Relaxed structures: PbSb2Te4

In a sheet of PbSb2Te4, one Pb atom in 4 was replaced by Al, Ag or In. All runs used one cell of 28 atoms, in which the atoms and the in-plane lattice relaxed.

Al substituting for Pb in a sheet of PbSb2Te4, 1 in 4, spin-polarized, relaxed in PBEsol (GPAW):
28
Lattice="8.5951 0 0 -4.2976 7.4436 0 0 0 24.2235" pbc="T T F"
Te 0 0 6.592
Te -2.1 3.75 6.687
Te 2.1 3.75 6.687
Te 0 7.387 6.687
Sb 2.128 1.229 8.276
Sb 6.467 1.229 8.276
Sb 4.298 4.986 8.276
Sb 0 4.962 8.38
Te 4.298 2.481 10.146
Te 0 2.308 10.31
Te -2.299 6.29 10.31
Te 2.299 6.29 10.31
Al 0 0 12.112
Pb 4.298 0 12.112
Pb -2.149 3.722 12.112
Pb 2.149 3.722 12.112
Te 1.999 1.154 13.913
Te 6.596 1.154 13.913
Te 4.298 5.136 13.913
Te 0 4.962 14.078
Sb 4.298 2.481 15.844
Sb 0 2.457 15.947
Sb -2.169 6.215 15.947
Sb 2.169 6.215 15.947
Te 4.298 0.056 17.537
Te 2.198 3.694 17.537
Te 6.397 3.694 17.537
Te 0 0 17.631

Ag substituting for Pb in a sheet of PbSb2Te4, 1 in 4, relaxed in PBEsol (GPAW):
28
Lattice="8.5467 0 0 -4.2734 7.4017 0 0 0 24.2235" pbc="T T F"
Te 0 0 6.572
Te -2.073 3.738 6.653
Te 2.073 3.738 6.653
Te 0 7.328 6.653
Sb 2.129 1.229 8.242
Sb 6.418 1.229 8.242
Sb 4.273 4.944 8.242
Sb 0 4.934 8.442
Te 4.273 2.467 10.137
Te 0 2.338 10.247
Te -2.249 6.233 10.247
Te 2.249 6.233 10.247
Ag 0 0 12.112
Pb 4.273 0 12.112
Pb -2.137 3.701 12.112
Pb 2.137 3.701 12.112
Te 2.024 1.169 13.976
Te 6.522 1.169 13.976
Te 4.273 5.064 13.976
Te 0 4.934 14.086
Sb 4.273 2.467 15.781
Sb 0 2.458 15.981
Sb -2.145 6.173 15.981
Sb 2.145 6.173 15.981
Te 4.273 0.073 17.571
Te 2.2 3.664 17.571
Te 6.347 3.664 17.571
Te 0 0 17.652

In substituting for Pb in a sheet of PbSb2Te4, 1 in 4, spin-polarized, relaxed in PBEsol (GPAW):
28
Lattice="8.6051 0 0 -4.3026 7.4522 0 0 0 24.2235" pbc="T T F"
Te 0 0 6.57
Te -2.135 3.736 6.614
Te 2.135 3.736 6.614
Te 0 7.433 6.614
Sb 2.145 1.239 8.229
Sb 6.46 1.239 8.229
Sb 4.303 4.975 8.229
Sb 0 4.968 8.288
Te 4.303 2.484 10.134
Te 0 2.431 10.201
Te -2.197 6.237 10.201
Te 2.197 6.237 10.201
In 0 0 12.112
Pb 4.303 0 12.112
Pb -2.151 3.726 12.112
Pb 2.151 3.726 12.112
Te 2.106 1.216 14.023
Te 6.499 1.216 14.023
Te 4.303 5.021 14.023
Te 0 4.968 14.089
Sb 4.303 2.484 15.935
Sb 0 2.477 15.994
Sb -2.157 6.214 15.994
Sb 2.157 6.214 15.994
Te 4.303 0.019 17.61
Te 2.168 3.716 17.61
Te 6.437 3.716 17.61
Te 0 0 17.653
